Computed properties of Rb2GeF2Cl4 (C2/m)

The starting structure is a calculated one from the Alexandria database (agm004564701).

HSE06: hybrid DFT, gave the structure
r2SCAN: meta-GGA DFT, relaxed for itself
r2SCAN+SOC: meta-GGA DFT, relaxed for itself
PET-MAD-S 1.6: machine-learned potential, relaxed for itself

Computing times, on virtual CPUs of a shared AMD EPYC server
Method | k-points | One run
HSE06 | 5×5×5 | 45 s on 4 CPUs
r2SCAN | 5×5×5 | 56 s on 1 CPU
r2SCAN+SOC | 5×5×5 | 70 s on 2 CPUs
r2SCAN0 | 3×3×3 | 62 s on 1 CPU
PET-MAD-S 1.6 | n/a | under 1 s on 1 CPU
One run is the wall time to compute the 9-atom cell from scratch, at fixed geometry with those k-points, plus any analysis of its bands, orbitals and charges, which differs between methods. Semilocal runs correct the energies, forces and stresses of r2SCAN0 for a coarse k-mesh, and a single run's time leaves them out.

data_Rb2GeF2Cl4
_symmetry_space_group_name_H-M 'C2/m'
_symmetry_Int_Tables_number 12
_cell_length_a 11.794
_cell_length_b 7.092
_cell_length_c 7.077
_cell_angle_alpha 90
_cell_angle_beta 125.5
_cell_angle_gamma 90
loop_
_atom_site_label
_atom_site_fract_x
_atom_site_fract_y
_atom_site_fract_z
F1 0.1842 0 0.1338
Cl1 0.0263 0.2293 0.2529
Ge1 0 0 0
Rb1 0.7509 0 0.2156

Ge has 4 Cl at 2.30 and 2 F at 1.80 Å.

At 0 K, HSE06 finds it unstable, with imaginary vibration at the zone centre (down to 30i cm⁻¹).

Band gap (eV): HSE06 gives 4.75, r2SCAN gives 3.66, r2SCAN+SOC gives 3.67
Formation energy (eV/atom): HSE06 gives −1.935, r2SCAN gives −2.065, r2SCAN+SOC gives −2.065, PET-MAD-S 1.6 gives −2.068
Volume per atom (Å³): HSE06 gives 26.77, r2SCAN gives 25.42, r2SCAN+SOC gives 25.42, PET-MAD-S 1.6 gives 25.39
Harmonic-mean electron mass (m_e): r2SCAN gives 0.770, r2SCAN+SOC gives 0.770
Highest TO phonon at Γ (cm⁻¹): HSE06 gives 602, r2SCAN gives 596, PET-MAD-S 1.6 gives 586

In HSE06 the gap is direct.